Relaxed structures: YCu4In

In YCu4In, one In atom in 8 was replaced by Ge or Pb. All runs used one cell of 48 atoms, in which the atoms and the lattice relaxed.

YCu4In (F-43m), relaxed in optPBE-vdW (VASP):
{"group": "F-43m", "cell": {"a": 7.287}, "sites": [["Cu", "16e", 0.1248, 0.1248, 0.3752], ["In", "4d", 0.25, 0.25, 0.75], ["Y", "4a", 0, 0, 0]]}

YCu4In (F-43m), relaxed in r2SCAN+rVV10+SOC (our DFT code):
{"group": "F-43m", "cell": {"a": 7.147}, "sites": [["Cu", "16e", 0.1245, 0.1245, 0.3755], ["In", "4d", 0.25, 0.25, 0.75], ["Y", "4a", 0, 0, 0]]}

Ge substituting for In in YCu4In (F-43m), 1 in 8, relaxed in r2SCAN (our DFT code):
{"group": "F-43m", "cell": {"a": 14.336}, "sites": [["Cu", "16e", 0.0625, 0.0625, 0.4375], ["Cu", "16e", 0.0629, 0.0629, 0.9371], ["Cu", "48h", 0.0618, 0.1869, 0.8131], ["Cu", "48h", 0.0625, 0.1871, 0.3129], ["Ge", "4d", 0.25, 0.25, 0.75], ["In", "4c", 0.25, 0.25, 0.25], ["In", "24f", 0, 0, 0.251], ["Y", "16e", 0.1251, 0.1251, 0.1251], ["Y", "16e", 0.1272, 0.1272, 0.6272]]}

Ge substituting for In in YCu4In (F-43m), 1 in 8, relaxed in PBEsol (our DFT code):
{"group": "F-43m", "cell": {"a": 14.234}, "sites": [["Cu", "16e", 0.0625, 0.0625, 0.4375], ["Cu", "16e", 0.0629, 0.0629, 0.9371], ["Cu", "48h", 0.062, 0.1871, 0.8129], ["Cu", "48h", 0.0625, 0.1872, 0.3128], ["Ge", "4d", 0.25, 0.25, 0.75], ["In", "4c", 0.25, 0.25, 0.25], ["In", "24f", 0, 0, 0.2509], ["Y", "16e", 0.1251, 0.1251, 0.1251], ["Y", "16e", 0.1271, 0.1271, 0.6271]]}

Ge substituting for In in YCu4In (F-43m), 1 in 8, relaxed in optPBE-vdW (VASP):
{"group": "F-43m", "cell": {"a": 14.552}, "sites": [["Cu", "16e", 0.0624, 0.0624, 0.4376], ["Cu", "16e", 0.0627, 0.0627, 0.9373], ["Cu", "48h", 0.0615, 0.1869, 0.8131], ["Cu", "48h", 0.0624, 0.1872, 0.3128], ["Ge", "4d", 0.25, 0.25, 0.75], ["In", "4c", 0.25, 0.25, 0.25], ["In", "24f", 0, 0, 0.2511], ["Y", "16e", 0.1251, 0.1251, 0.1251], ["Y", "16e", 0.1274, 0.1274, 0.6274]]}

Ge substituting for In in YCu4In (F-43m), 1 in 8, relaxed in r2SCAN+rVV10+SOC (our DFT code):
{"group": "F-43m", "cell": {"a": 14.269}, "sites": [["Cu", "16e", 0.0625, 0.0625, 0.4375], ["Cu", "16e", 0.0629, 0.0629, 0.9371], ["Cu", "48h", 0.0619, 0.1869, 0.8131], ["Cu", "48h", 0.0625, 0.1871, 0.3129], ["Ge", "4d", 0.25, 0.25, 0.75], ["In", "4c", 0.25, 0.25, 0.25], ["In", "24f", 0, 0, 0.251], ["Y", "16e", 0.1251, 0.1251, 0.1251], ["Y", "16e", 0.1271, 0.1271, 0.6271]]}

Pb substituting for In in YCu4In (F-43m), 1 in 8, relaxed in r2SCAN (our DFT code):
{"group": "F-43m", "cell": {"a": 14.386}, "sites": [["Cu", "16e", 0.0626, 0.0626, 0.9374], ["Cu", "16e", 0.0627, 0.0627, 0.4373], ["Cu", "48h", 0.0603, 0.1864, 0.8136], ["Cu", "48h", 0.0629, 0.1872, 0.3128], ["In", "4c", 0.25, 0.25, 0.25], ["In", "24f", 0, 0, 0.2496], ["Pb", "4d", 0.25, 0.25, 0.75], ["Y", "16e", 0.1241, 0.1241, 0.6241], ["Y", "16e", 0.1254, 0.1254, 0.1254]]}

Pb substituting for In in YCu4In (F-43m), 1 in 8, relaxed in PBEsol (our DFT code):
{"group": "F-43m", "cell": {"a": 14.282}, "sites": [["Cu", "16e", 0.0626, 0.0626, 0.9374], ["Cu", "16e", 0.0627, 0.0627, 0.4373], ["Cu", "48h", 0.0605, 0.1865, 0.8135], ["Cu", "48h", 0.0629, 0.1872, 0.3128], ["In", "4c", 0.25, 0.25, 0.25], ["In", "24f", 0, 0, 0.2496], ["Pb", "4d", 0.25, 0.25, 0.75], ["Y", "16e", 0.124, 0.124, 0.624], ["Y", "16e", 0.1253, 0.1253, 0.1253]]}

Pb substituting for In in YCu4In (F-43m), 1 in 8, relaxed in optPBE-vdW (VASP):
{"group": "F-43m", "cell": {"a": 14.602}, "sites": [["Cu", "16e", 0.0625, 0.0625, 0.9375], ["Cu", "16e", 0.0626, 0.0626, 0.4374], ["Cu", "48h", 0.0601, 0.1865, 0.8135], ["Cu", "48h", 0.0628, 0.1873, 0.3127], ["In", "4c", 0.25, 0.25, 0.25], ["In", "24f", 0, 0, 0.2496], ["Pb", "4d", 0.25, 0.25, 0.75], ["Y", "16e", 0.124, 0.124, 0.624], ["Y", "16e", 0.1254, 0.1254, 0.1254]]}

Pb substituting for In in YCu4In (F-43m), 1 in 8, relaxed in r2SCAN+rVV10+SOC (our DFT code):
{"group": "F-43m", "cell": {"a": 14.316}, "sites": [["Cu", "16e", 0.0626, 0.0626, 0.9374], ["Cu", "16e", 0.0627, 0.0627, 0.4373], ["Cu", "48h", 0.0604, 0.1864, 0.8136], ["Cu", "48h", 0.0628, 0.1871, 0.3129], ["In", "4c", 0.25, 0.25, 0.25], ["In", "24f", 0, 0, 0.2497], ["Pb", "4d", 0.25, 0.25, 0.75], ["Y", "16e", 0.1242, 0.1242, 0.6242], ["Y", "16e", 0.1254, 0.1254, 0.1254]]}
